Relaxed structures: Ag3AsSe4

Biaxial strain was applied to Ag3AsSe4 in the (111) plane. Positive strain is tensile. Indices refer to the conventional cell of the ordered crystal (P-43m). The atoms and the rest of the lattice relaxed, so that the only stress is the imposed one.

Ag3AsSe4 (P-43m), relaxed in HISS (our DFT code):
{"group": "P-43m", "cell": {"a": 5.952}, "sites": [["Ag", "3c", 0, 0.5, 0.5], ["As", "1a", 0, 0, 0], ["Se", "4e", 0.2262, 0.2262, 0.2262]]}

Ag3AsSe4 (P-43m), relaxed in BLYP (SIESTA):
{"group": "P-43m", "cell": {"a": 6.195}, "sites": [["Ag", "3c", 0, 0.5, 0.5], ["As", "1a", 0, 0, 0], ["Se", "4e", 0.2386, 0.2386, 0.2386]]}

Ag3AsSe4 (P-43m), -0.8% biaxial strain in the (111) plane, relaxed in r2SCAN (our DFT code):
{"group": "R3m", "cell": {"a": 8.331, "c": 10.38}, "sites": [["Ag", "9b", 0.0002, 0.5001, 0.0018], ["As", "3a", 0, 0, 0.9999], ["Se", "3a", 0, 0, 0.2305], ["Se", "9b", 0.1776, 0.3552, 0.5881]]}

Ag3AsSe4 (P-43m), -0.8% biaxial strain in the (111) plane, relaxed in PBEsol (our DFT code):
{"group": "R3m", "cell": {"a": 8.233, "c": 10.26}, "sites": [["Ag", "9b", 0.1668, 0.3336, 0.3349], ["As", "3a", 0, 0, 0.0004], ["Se", "3a", 0, 0, 0.2378], ["Se", "9b", 0.1736, 0.3472, 0.5857]]}

Ag3AsSe4 (P-43m), -0.8% biaxial strain in the (111) plane, relaxed in HSE06 (our DFT code):
{"group": "R3m", "cell": {"a": 8.375, "c": 10.429}, "sites": [["Ag", "9b", 0.1671, 0.3341, 0.3349], ["As", "3a", 0, 0, 0.0003], ["Se", "3a", 0, 0, 0.2258], ["Se", "9b", 0.1809, 0.3617, 0.5898]]}

Ag3AsSe4 (P-43m), -0.8% biaxial strain in the (111) plane, relaxed in HISS (our DFT code):
{"group": "R3m", "cell": {"a": 8.35, "c": 10.397}, "sites": [["Ag", "9b", 0.1669, 0.3338, 0.335], ["As", "3a", 0, 0, 0], ["Se", "3a", 0, 0, 0.2239], ["Se", "9b", 0.1819, 0.3637, 0.5904]]}

Ag3AsSe4 (P-43m), -0.8% biaxial strain in the (111) plane, relaxed in BLYP (SIESTA):
{"group": "R3m", "cell": {"a": 8.692, "c": 10.827}, "sites": [["Ag", "9b", 0.1669, 0.3338, 0.3344], ["As", "3a", 0, 0, 0.0007], ["Se", "3a", 0, 0, 0.2386], ["Se", "9b", 0.1742, 0.3484, 0.5859]]}

Ag3AsSe4 (P-43m), -1.6% biaxial strain in the (111) plane, relaxed in r2SCAN (our DFT code):
{"group": "R3m", "cell": {"a": 8.264, "c": 10.477}, "sites": [["Ag", "9b", 0.0009, 0.5005, 0.0038], ["As", "3a", 0, 0, 0.9994], ["Se", "3a", 0, 0, 0.2278], ["Se", "9b", 0.1769, 0.3538, 0.5871]]}

Ag3AsSe4 (P-43m), -1.6% biaxial strain in the (111) plane, relaxed in PBEsol (our DFT code):
{"group": "R3m", "cell": {"a": 8.167, "c": 10.358}, "sites": [["Ag", "9b", 0.1667, 0.3334, 0.3367], ["As", "3a", 0, 0, 0.0003], ["Se", "3a", 0, 0, 0.2358], ["Se", "9b", 0.1732, 0.3465, 0.5846]]}

Ag3AsSe4 (P-43m), -1.6% biaxial strain in the (111) plane, relaxed in HSE06 (our DFT code):
{"group": "R3m", "cell": {"a": 8.307, "c": 10.518}, "sites": [["Ag", "9b", 0.1672, 0.3345, 0.3366], ["As", "3a", 0, 0, 0.0002], ["Se", "3a", 0, 0, 0.2234], ["Se", "9b", 0.1802, 0.3604, 0.5889]]}

Ag3AsSe4 (P-43m), -1.6% biaxial strain in the (111) plane, relaxed in HISS (our DFT code):
{"group": "R3m", "cell": {"a": 8.282, "c": 10.489}, "sites": [["Ag", "9b", 0.167, 0.334, 0.3368], ["As", "3a", 0, 0, 0.9996], ["Se", "3a", 0, 0, 0.2213], ["Se", "9b", 0.1811, 0.3622, 0.5895]]}

Ag3AsSe4 (P-43m), -1.6% biaxial strain in the (111) plane, relaxed in BLYP (SIESTA):
{"group": "R3m", "cell": {"a": 8.621, "c": 10.923}, "sites": [["Ag", "9b", 0.1671, 0.3342, 0.3356], ["As", "3a", 0, 0, 0.0011], ["Se", "3a", 0, 0, 0.2381], ["Se", "9b", 0.1741, 0.3483, 0.5847]]}

Ag3AsSe4 (P-43m), -2.4% biaxial strain in the (111) plane, relaxed in r2SCAN (our DFT code):
{"group": "R3m", "cell": {"a": 8.197, "c": 10.576}, "sites": [["Ag", "9b", 0.0021, 0.5011, 0.006], ["As", "3a", 0, 0, 0.9986], ["Se", "3a", 0, 0, 0.2246], ["Se", "9b", 0.1761, 0.3521, 0.5862]]}

Ag3AsSe4 (P-43m), -2.4% biaxial strain in the (111) plane, relaxed in PBEsol (our DFT code):
{"group": "R3m", "cell": {"a": 8.1, "c": 10.458}, "sites": [["Ag", "9b", 0.0008, 0.5004, 0.0055], ["As", "3a", 0, 0, 0.9996], ["Se", "3a", 0, 0, 0.2332], ["Se", "9b", 0.1726, 0.3452, 0.5836]]}

Ag3AsSe4 (P-43m), -2.4% biaxial strain in the (111) plane, relaxed in HSE06 (our DFT code):
{"group": "R3m", "cell": {"a": 8.239, "c": 10.612}, "sites": [["Ag", "9b", 0.1673, 0.3347, 0.3385], ["As", "3a", 0, 0, 0.9998], ["Se", "3a", 0, 0, 0.2206], ["Se", "9b", 0.1795, 0.3589, 0.588]]}

Ag3AsSe4 (P-43m), -2.4% biaxial strain in the (111) plane, relaxed in HISS (our DFT code):
{"group": "R3m", "cell": {"a": 8.215, "c": 10.583}, "sites": [["Ag", "9b", 0.167, 0.3339, 0.3388], ["As", "3a", 0, 0, 0.9992], ["Se", "3a", 0, 0, 0.2184], ["Se", "9b", 0.1803, 0.3606, 0.5887]]}

Ag3AsSe4 (P-43m), -2.4% biaxial strain in the (111) plane, relaxed in BLYP (SIESTA):
{"group": "R3m", "cell": {"a": 8.551, "c": 11.032}, "sites": [["Ag", "9b", 0.1672, 0.3344, 0.3368], ["As", "3a", 0, 0, 0.0015], ["Se", "3a", 0, 0, 0.2387], ["Se", "9b", 0.1742, 0.3484, 0.5832]]}

Ag3AsSe4 (P-43m), -2.4% biaxial strain in the (111) plane, other dimensions held, relaxed in r2SCAN (our DFT code):
{"group": "R3m", "cell": {"a": 8.197, "c": 10.286}, "sites": [["Ag", "9b", 0.0015, 0.5007, 0.0031], ["As", "3a", 0, 0, 0.999], ["Se", "3a", 0, 0, 0.2299], ["Se", "9b", 0.1763, 0.3525, 0.5873]]}

Ag3AsSe4 (P-43m), -2.4% biaxial strain in the (111) plane, other dimensions held, relaxed in PBEsol (our DFT code):
{"group": "R3m", "cell": {"a": 8.1, "c": 10.165}, "sites": [["Ag", "9b", 0.0006, 0.5003, 0.0027], ["As", "3a", 0, 0, 0.9997], ["Se", "3a", 0, 0, 0.2368], ["Se", "9b", 0.1727, 0.3454, 0.5851]]}

Ag3AsSe4 (P-43m), -2.4% biaxial strain in the (111) plane, other dimensions held, relaxed in HSE06 (our DFT code):
{"group": "R3m", "cell": {"a": 8.239, "c": 10.339}, "sites": [["Ag", "9b", 0.1667, 0.3335, 0.336], ["As", "3a", 0, 0, 0.9998], ["Se", "3a", 0, 0, 0.2259], ["Se", "9b", 0.1795, 0.3589, 0.5888]]}

Ag3AsSe4 (P-43m), -2.4% biaxial strain in the (111) plane, other dimensions held, relaxed in HISS (our DFT code):
{"group": "R3m", "cell": {"a": 8.215, "c": 10.309}, "sites": [["Ag", "9b", 0.0004, 0.5002, 0.0029], ["As", "3a", 0, 0, 0.9994], ["Se", "3a", 0, 0, 0.2239], ["Se", "9b", 0.1803, 0.3607, 0.5894]]}

Ag3AsSe4 (P-43m), -2.4% biaxial strain in the (111) plane, other dimensions held, relaxed in BLYP (SIESTA):
{"group": "R3m", "cell": {"a": 8.551, "c": 10.731}, "sites": [["Ag", "9b", 0.1669, 0.3338, 0.3353], ["As", "3a", 0, 0, 0.0007], ["Se", "3a", 0, 0, 0.2383], ["Se", "9b", 0.1736, 0.3472, 0.585]]}
